Relaxed structures from a DFT study of Na on Zn's site in ZnInGaO4 (R3m); ordered model

They can include metastable forms, forms that only their symmetry keeps from distorting, and reference structures, such as a clean host or a free molecule. Many lattices were held, and may come from another functional.

A supercell with the defect (9 Ga, 9 In, 1 Na, 36 O and 8 Zn atoms, charge -1), relaxed in r2SCAN:
63
Lattice="-4.9757 -8.6182 0 -9.9514 0 0 3.3171 -3.8303 -8.603" pbc="T T T"
Zn -1.658 -6.703 -8.593
Na -6.619 -3.822 -8.553
O -8.295 -10.535 -8.046
O -4.972 -10.531 -8.044
O -1.659 -10.333 -7.982
O -6.63 -7.659 -8.044
O -3.325 -7.665 -8.04
O 0.004 -7.668 -8.04
O -4.803 -4.888 -7.982
O 1.505 -4.877 -8
O -1.663 -4.781 -8.041
Ga -11.612 -10.519 -6.091
Ga -8.287 -10.532 -6.06
Ga -4.984 -10.538 -6.067
O -6.638 -9.58 -6.1
Ga -9.948 -7.666 -6.075
Ga -6.641 -7.667 -6.067
Ga -3.32 -7.664 -6.081
O -8.292 -6.729 -6.051
O -1.654 -6.703 -6.114
Ga -8.306 -4.797 -6.101
Ga -4.962 -4.8 -6.091
Ga -1.66 -4.785 -6.075
O -6.633 -3.832 -6.126
O -0.02 -3.82 -6.05
O -9.922 -9.574 -6.022
O -3.349 -9.574 -6.024
O -4.988 -6.734 -6.024
O -3.299 -3.809 -6.022
O -9.966 -7.651 -4.112
O -6.666 -7.67 -4.12
O -3.273 -7.637 -4.133
O -8.291 -4.788 -4.135
O -4.98 -4.786 -4.126
O -1.656 -4.808 -4.112
O -6.634 -1.922 -4.126
O -3.3 -1.907 -4.091
O -0.023 -1.94 -4.12
In -13.278 -9.57 -3.078
In -9.95 -9.576 -3.056
In -8.295 -6.702 -3.061
In -4.974 -6.716 -3.078
In -9.951 -3.835 -3.062
In -6.634 -3.832 -3.055
In -3.315 -3.831 -3.055
In -6.623 -9.57 -3.014
In -11.607 -6.703 -3.028
O -4.957 -8.609 -2.097
O -11.604 -8.624 -1.991
O -8.306 -8.607 -1.981
O -9.941 -5.741 -1.975
O -6.637 -5.742 -2
O -3.318 -5.739 -1.991
O -8.29 -2.878 -2
O -4.976 -2.874 -1.978
O -1.654 -2.892 -1.981
Zn -11.603 -8.622 -0.02
Zn -8.301 -8.62 -0.01
Zn -9.949 -5.744 0.001
Zn -6.634 -5.738 -0.027
Zn -3.317 -5.737 -0.02
Zn -8.287 -2.876 -0.027
Zn -1.664 -2.878 -0.01

A supercell with the defect (25 Ga, 25 In, 1 Na, 100 O and 24 Zn atoms, charge -1), relaxed in r2SCAN:
175
Lattice="-8.2929 -4.7879 8.603 0 9.5758 8.603 -8.2929 4.7879 -8.603" pbc="T T T"
Na -8.289 4.789 -8.564
Ga -9.965 3.822 -6.104
Ga -6.62 3.822 -6.103
O -8.292 4.788 -6.137
Ga -8.293 6.719 -6.103
O -9.95 3.831 -4.139
O -6.636 3.831 -4.139
O -8.293 6.701 -4.139
In -9.952 1.914 -3.071
In -6.635 1.914 -3.071
In -11.611 4.788 -3.071
In -8.293 4.788 -3.073
In -4.976 4.788 -3.07
In -9.953 7.661 -3.071
In -6.634 7.661 -3.07
In -13.269 1.915 -3.046
In -3.318 1.915 -3.045
In -8.293 10.533 -3.046
O -11.601 2.878 -1.992
O -8.293 2.876 -1.997
O -4.986 2.878 -1.992
O -9.949 5.743 -1.997
O -6.638 5.743 -1.997
O -8.293 8.607 -1.992
Zn -9.944 0.013 -0.015
Zn -6.643 0.013 -0.015
Zn -11.606 2.875 -0.019
Zn -8.293 2.879 -0.025
Zn -4.981 2.875 -0.019
Zn -13.254 5.746 -0.015
Zn -9.947 5.742 -0.025
Zn -6.64 5.742 -0.025
Zn -3.333 5.746 -0.015
Zn -11.603 8.605 -0.015
Zn -8.293 8.613 -0.019
Zn -4.983 8.604 -0.015
O -13.258 1.921 0.555
O -9.945 1.925 0.558
O -6.642 1.924 0.558
O -3.329 1.922 0.555
O -11.599 4.789 0.558
O -8.293 4.788 0.559
O -4.988 4.789 0.558
O -9.947 7.65 0.558
O -6.64 7.65 0.558
O -8.293 10.52 0.555
Ga -8.293 -0.956 2.53
Ga -11.609 -0.947 2.525
Ga -4.977 -0.947 2.525
O -9.945 0.009 2.523
O -6.642 0.009 2.522
Ga -13.256 1.922 2.532
Ga -9.948 1.919 2.534
Ga -6.639 1.919 2.534
Ga -3.331 1.922 2.532
O -11.598 2.88 2.519
O -8.293 2.878 2.523
O -4.989 2.88 2.519
Ga -14.918 4.783 2.525
Ga -11.605 4.79 2.534
Ga -8.293 4.788 2.536
Ga -4.982 4.79 2.534
Ga -1.669 4.783 2.525
O -13.258 5.747 2.523
O -9.948 5.743 2.523
O -6.639 5.743 2.523
O -3.329 5.747 2.523
Ga -13.267 7.66 2.53
Ga -9.951 7.655 2.534
Ga -6.636 7.655 2.534
Ga -3.319 7.659 2.53
O -11.606 8.608 2.522
O -8.293 8.604 2.519
O -4.981 8.607 2.523
Ga -11.601 10.527 2.525
Ga -8.293 10.518 2.532
Ga -4.985 10.527 2.525
O -13.244 0.026 2.564
O -3.342 0.026 2.563
O -14.892 2.881 2.564
O -1.694 2.881 2.564
O -9.941 11.457 2.563
O -6.645 11.456 2.564
O -11.601 -0.963 4.483
O -8.293 -0.964 4.483
O -4.986 -0.963 4.483
O -13.251 1.926 4.498
O -9.948 1.917 4.492
O -6.639 1.916 4.492
O -3.336 1.925 4.498
O -14.927 4.799 4.483
O -11.607 4.79 4.492
O -8.293 4.788 4.495
O -4.98 4.79 4.492
O -1.659 4.799 4.483
O -13.274 7.663 4.483
O -9.953 7.656 4.492
O -6.634 7.656 4.492
O -3.313 7.663 4.483
O -11.62 10.527 4.483
O -8.294 10.512 4.498
O -4.967 10.527 4.483
In -8.293 -2.885 5.542
In -14.938 8.624 5.542
In -1.648 8.624 5.543
In -9.951 -0.005 5.56
In -6.636 -0.005 5.56
In -11.608 2.874 5.569
In -8.293 2.87 5.57
In -4.978 2.874 5.569
In -13.273 5.748 5.56
In -9.954 5.746 5.57
In -6.633 5.746 5.57
In -3.314 5.748 5.56
In -11.615 8.619 5.56
In -8.294 8.615 5.569
In -4.972 8.619 5.56
O -9.957 -1.915 6.613
O -6.63 -1.915 6.613
O -11.614 0.952 6.619
O -8.293 0.952 6.628
O -4.973 0.952 6.619
O -13.275 3.83 6.619
O -9.952 3.83 6.63
O -6.635 3.83 6.63
O -3.312 3.83 6.619
O -14.93 6.698 6.613
O -11.615 6.705 6.628
O -8.294 6.702 6.63
O -4.972 6.705 6.628
O -1.657 6.698 6.613
O -13.266 9.58 6.613
O -9.955 9.581 6.619
O -6.632 9.581 6.619
O -3.321 9.58 6.613
Zn -9.96 -1.903 8.586
Zn -6.626 -1.902 8.586
Zn -8.293 0.936 8.608
Zn -9.956 3.828 8.606
Zn -6.631 3.828 8.605
Zn -14.921 6.689 8.585
Zn -11.629 6.714 8.608
Zn -8.294 6.707 8.605
Zn -4.958 6.713 8.608
Zn -1.665 6.69 8.585
Zn -13.253 9.576 8.586
Zn -3.332 9.576 8.586
O -8.293 -2.664 9.213
O -9.978 0.019 9.16
O -6.608 0.019 9.16
O -11.618 2.868 9.159
O -8.293 2.866 9.153
O -4.969 2.869 9.159
O -13.266 5.713 9.16
O -9.957 5.748 9.153
O -6.63 5.748 9.152
O -3.321 5.714 9.16
O -14.746 8.513 9.213
O -1.837 8.515 9.212
O -11.581 8.631 9.16
O -8.293 8.626 9.159
O -5.005 8.631 9.16
O -8.293 0.938 11.089
Ga -8.293 2.86 11.121
O -9.954 3.829 11.098
O -6.633 3.829 11.098
Ga -9.963 5.752 11.121
Ga -6.624 5.752 11.121
O -11.628 6.713 11.089
O -8.293 6.705 11.098
O -4.959 6.713 11.089
O -8.293 2.84 13.053
O -9.98 5.761 13.053
O -6.606 5.762 13.053
O -8.293 4.788 15.092

A supercell with the defect (9 Ga, 9 In, 1 Na, 36 O and 8 Zn atoms, charge -1), relaxed in HSE06:
63
Lattice="-4.9688 -8.6062 0 -9.9376 0 0 3.3125 -3.825 -8.6122" pbc="T T T"
Na -6.617 -3.819 -8.587
O -8.285 -10.52 -8.052
O -4.967 -10.516 -8.05
O -6.622 -7.649 -8.05
O -1.659 -10.324 -7.984
O -3.32 -7.653 -8.045
O 0.001 -7.657 -8.046
O -4.803 -4.879 -7.984
O 1.501 -4.87 -8
O -1.663 -4.775 -8.046
Ga -11.598 -10.505 -6.1
Ga -8.277 -10.517 -6.067
Ga -4.978 -10.523 -6.075
O -6.631 -9.566 -6.101
Ga -9.935 -7.655 -6.082
Ga -6.633 -7.656 -6.075
Ga -3.317 -7.653 -6.088
O -8.283 -6.721 -6.057
O -1.652 -6.692 -6.115
Ga -8.297 -4.79 -6.109
Ga -4.958 -4.792 -6.099
Ga -1.659 -4.778 -6.082
O -6.627 -3.827 -6.125
O -0.024 -3.814 -6.056
O -9.909 -9.56 -6.03
O -3.347 -9.56 -6.032
O -4.983 -6.725 -6.032
O -3.295 -3.803 -6.03
O -6.659 -7.656 -4.128
O -9.952 -7.641 -4.116
O -3.27 -7.626 -4.141
O -8.282 -4.782 -4.141
O -4.973 -4.779 -4.132
O -1.656 -4.799 -4.116
O -6.625 -1.917 -4.132
O -3.299 -1.905 -4.096
O -0.021 -1.939 -4.128
In -13.26 -9.557 -3.093
In -9.938 -9.562 -3.066
In -8.284 -6.693 -3.073
In -4.969 -6.705 -3.093
In -9.938 -3.829 -3.073
In -6.627 -3.826 -3.07
In -3.312 -3.826 -3.066
In -6.616 -9.557 -3.034
In -11.593 -6.693 -3.044
O -4.954 -8.597 -2.126
O -11.59 -8.611 -2.008
O -8.293 -8.595 -1.998
O -9.929 -5.733 -1.994
O -6.628 -5.733 -2.016
O -3.314 -5.732 -2.008
O -8.279 -2.874 -2.017
O -4.971 -2.87 -1.996
O -1.653 -2.885 -1.998
Zn -11.591 -8.611 -0.028
Zn -8.29 -8.609 -0.019
Zn -9.937 -5.736 -0.011
Zn -6.624 -5.73 -0.034
Zn -3.316 -5.731 -0.028
Zn -8.276 -2.87 -0.034
Zn -4.969 -2.868 -0.001
Zn -1.664 -2.873 -0.019

A supercell with the defect (9 Ga, 9 In, 1 Na, 36 O and 8 Zn atoms, charge -1), relaxed in PBEsol:
63
Lattice="-4.9748 -8.6167 0 -9.9497 0 0 3.3166 -3.8296 -8.5971" pbc="T T T"
Zn -1.658 -6.701 -8.592
Na -6.623 -3.822 -8.565
O -8.297 -10.534 -8.049
O -4.972 -10.529 -8.047
O -1.662 -10.327 -7.98
O -6.63 -7.655 -8.047
O -3.326 -7.663 -8.043
O 0.002 -7.667 -8.042
O -4.802 -4.889 -7.981
O 1.498 -4.878 -7.999
O -1.665 -4.78 -8.042
Ga -11.611 -10.517 -6.091
Ga -8.287 -10.53 -6.06
Ga -4.984 -10.537 -6.069
O -6.639 -9.578 -6.105
Ga -9.947 -7.665 -6.075
Ga -6.641 -7.666 -6.069
Ga -3.321 -7.663 -6.083
O -1.654 -6.701 -6.119
Ga -8.307 -4.796 -6.102
Ga -4.963 -4.798 -6.091
Ga -1.661 -4.784 -6.075
O -6.635 -3.832 -6.125
O -9.921 -9.572 -6.021
O -3.351 -9.572 -6.021
O -8.293 -6.729 -6.05
O -4.989 -6.734 -6.021
O -3.299 -3.807 -6.02
O -0.023 -3.819 -6.049
O -6.668 -7.669 -4.122
O -9.966 -7.649 -4.11
O -3.271 -7.633 -4.136
O -8.291 -4.787 -4.135
O -4.98 -4.783 -4.126
O -1.658 -4.807 -4.11
O -6.632 -1.922 -4.126
O -3.301 -1.906 -4.09
O -0.025 -1.941 -4.122
In -13.277 -9.568 -3.089
In -9.95 -9.573 -3.055
In -8.295 -6.701 -3.063
In -4.975 -6.714 -3.089
In -9.951 -3.834 -3.063
In -6.635 -3.831 -3.056
In -3.316 -3.83 -3.055
In -6.624 -9.569 -3.019
In -11.606 -6.701 -3.027
O -4.957 -8.606 -2.11
O -11.605 -8.623 -1.993
O -8.305 -8.605 -1.983
O -9.94 -5.739 -1.976
O -6.635 -5.742 -2.003
O -3.321 -5.74 -1.993
O -8.29 -2.875 -2.003
O -4.977 -2.874 -1.979
O -1.655 -2.89 -1.983
Zn -11.603 -8.621 -0.025
Zn -8.303 -8.619 -0.015
Zn -9.949 -5.743 -0.003
Zn -6.635 -5.736 -0.033
Zn -3.319 -5.736 -0.025
Zn -8.286 -2.876 -0.033
Zn -1.668 -2.879 -0.015
